Tetragonal MoNi5Si6 from first principles

This crystal was derived from CoNi5Si6 (Pmm2; itself made from NiSi by substitution) by replacing Co by Mo.

The geometry is from PBEsol (our DFT code, 420 eV cutoff) under symmetry constraints. Values from the hybrid HSE06 (our DFT code) and the hybrid HSE12s+SOC (our DFT code) follow a separate relaxation.

Computing times, on virtual CPUs of a shared AMD EPYC server
Method | k-points | One run
PBEsol (our DFT code) | 10×9×2 | 68 s on 1 CPU
r2SCAN (our DFT code) | 10×9×2 | 70 s on 1 CPU
mBEEF (VASP) | 10×9×2 | not given
HSE06 (our DFT code) | 10×9×2 | 91 s on 4 CPUs
HSE12s+SOC (our DFT code) | 10×9×2 | 4.1 min on 16 CPUs
One run is the wall time to compute the 12-atom cell from scratch, at fixed geometry with those k-points, plus any analysis of its bands, orbitals and charges, which differs between methods.

PBEsol: This metal's shear constants change too much with the k-mesh or smearing to give. The properties listed below are for a state with no moment on Ni. HSE06 tends to make a metal's bands too wide and its moments too large, so a GGA is often nearer to measurement. HSE12s+SOC tends to make a metal's bands too wide and its moments too large, so a GGA is often nearer to measurement. HSE12s is a refit of the screened hybrid HSE06, with more exact exchange of half the range. The density of states is a broadened average over interpolated bands, and can be 20% or more from the value at the Fermi level itself.

data_MoNi5Si6
_symmetry_space_group_name_H-M 'P4mm'
_symmetry_Int_Tables_number 99
_cell_length_a 3.132
_cell_length_b 3.132
_cell_length_c 14.483
_cell_angle_alpha 90
_cell_angle_beta 90
_cell_angle_gamma 90
loop_
_atom_site_label
_atom_site_fract_x
_atom_site_fract_y
_atom_site_fract_z
Si1 0 0 0.049
Si2 0.5 0.5 0.2714
Si3 0 0 0.3714
Si4 0.5 0.5 0.6256
Si5 0 0 0.7269
Si6 0.5 0.5 0.9476
Mo1 0.5 0.5 0.4489
Ni1 0 0 0.2074
Ni2 0.5 0.5 0.1079
Ni3 0 0 0.5678
Ni4 0 0 0.8878
Ni5 0.5 0.5 0.7884

Formation energy (eV/atom): PBEsol gives −0.494, HSE06 gives −0.430
Volume per atom (Å³): PBEsol gives 11.84, HSE06 gives 11.83, HSE12s+SOC gives 11.73
Bulk modulus (GPa): PBEsol gives 195
Density of states within 0.4 eV of E_F (states/eV per atom): PBEsol gives 0.36, HSE06 gives 0.25, HSE12s+SOC gives 0.27

It has no band gap in PBEsol, and the states at the Fermi level are mainly Mo d, Ni d and Si p. It has none in HSE06 or HSE12s+SOC either. The tight-binding model GFN1-xTB has no result, as it relaxes the crystal to another structure.

At 0 K, PBEsol finds no imaginary vibration at the zone centre, though the machine-learned potential PET-OMat-S finds a vibration that is very soft or unstable.